Relaxed structures: GeO2

Films of GeO2 with (0001) faces were cut to different thicknesses. Each has the bulk's composition, and bare surfaces. The in-plane lattice was held at the bulk's, and all atoms relaxed.

The (0001) surface of GeO2 (P3121), 5.8 Å film, relaxed in PBE (GPAW):
9
Lattice="5.0859 0 0 -2.543 4.4045 0 0 0 17.885" pbc="T T F"
O 1.261 1.372 6.388
Ge 1.924 0.192 7.354
O -1.257 2.96 7.556
O 3.4 0.252 8.412
Ge -1.071 1.855 8.943
O 0.625 1.586 9.473
O 3.151 2.568 10.329
Ge 1.414 2.835 10.531
O 0.724 3.999 11.497

The (0001) surface of GeO2 (P3121), 7.7 Å film, relaxed in PBE (GPAW):
12
Lattice="5.0859 0 0 -2.543 4.4045 0 0 0 19.8141" pbc="T T F"
O 0.643 2.079 7.094
O -1.375 3.768 7.838
Ge 1.737 1.028 7.996
O 3.484 0.903 8.134
Ge -0.563 2.328 8.507
O 1.012 1.782 9.552
O 3.555 2.622 10.262
Ge 1.98 2.077 11.307
O 0.941 3.502 11.68
Ge -0.806 3.376 11.818
O 1.168 0.636 11.976
O 3.186 2.326 12.72

The (0001) surface of GeO2 (P3121), 9.6 Å film, relaxed in PBE (GPAW):
15
Lattice="5.0859 0 0 -2.543 4.4045 0 0 0 21.7431" pbc="T T F"
O 1.442 1.647 7.276
O -1.073 2.93 7.35
O 4.103 0.083 7.613
Ge -0.15 1.582 8.05
Ge 2.378 2.967 8.009
O -0.077 1.683 9.833
O 2.563 2.724 9.773
Ge 1.269 2.197 10.872
O 1.496 0.775 11.91
O 1.077 3.581 11.97
Ge 1.445 0.661 13.693
Ge 1.38 3.543 13.734
O -1.98 3.594 14.13
O 3.074 0.536 14.393
O 0.706 2.073 14.467
